Relaxed structures: In3AlAs3Sb

In In3AlAs3Sb, every As atom was replaced by N or P. Each began in the structure of In3AlAs3Sb, and the atoms and the lattice relaxed within its symmetry.

In3AlAs3Sb (Pmm2), relaxed in PBEsol (VASP):
{"group": "Pmm2", "cell": {"a": 4.326, "b": 8.608, "c": 6.098}, "sites": [["Al", "1b", 0, 0.5, 0.2219], ["As", "1c", 0.5, 0, 0.5082], ["As", "2g", 0, 0.2542, 0.0091], ["In", "1a", 0, 0, 0.2602], ["In", "2h", 0.5, 0.2467, 0.7592], ["Sb", "1d", 0.5, 0.5, 0.4732]]}

In3AlN3Sb (Pmm2), relaxed in PBEsol (VASP):
{"group": "Pmm2", "cell": {"a": 3.648, "b": 7.268, "c": 5.378}, "sites": [["Al", "1b", 0, 0.5, 0.1248], ["In", "1a", 0, 0, 0.2841], ["In", "2h", 0.5, 0.218, 0.789], ["N", "1c", 0.5, 0, 0.5139], ["N", "2g", 0, 0.2459, 0.0166], ["Sb", "1d", 0.5, 0.5, 0.4659]]}

In3AlP3Sb (Pmm2), relaxed in PBEsol (VASP):
{"group": "Pmm2", "cell": {"a": 4.215, "b": 8.358, "c": 5.94}, "sites": [["Al", "1b", 0, 0.5, 0.209], ["In", "1a", 0, 0, 0.2647], ["In", "2h", 0.5, 0.2413, 0.7638], ["P", "1c", 0.5, 0, 0.5079], ["P", "2g", 0, 0.2513, 0.0092], ["Sb", "1d", 0.5, 0.5, 0.4723]]}

In3AlP3Sb (Pmm2), held on the lattice of In3AlAs3Sb, relaxed in PBEsol (VASP):
{"group": "Pmm2", "cell": {"a": 4.327, "b": 8.607, "c": 6.097}, "sites": [["Al", "1b", 0, 0.5, 0.2095], ["In", "1a", 0, 0, 0.2646], ["In", "2h", 0.5, 0.2414, 0.7629], ["P", "1c", 0.5, 0, 0.5094], ["P", "2g", 0, 0.2523, 0.0091], ["Sb", "1d", 0.5, 0.5, 0.4726]]}
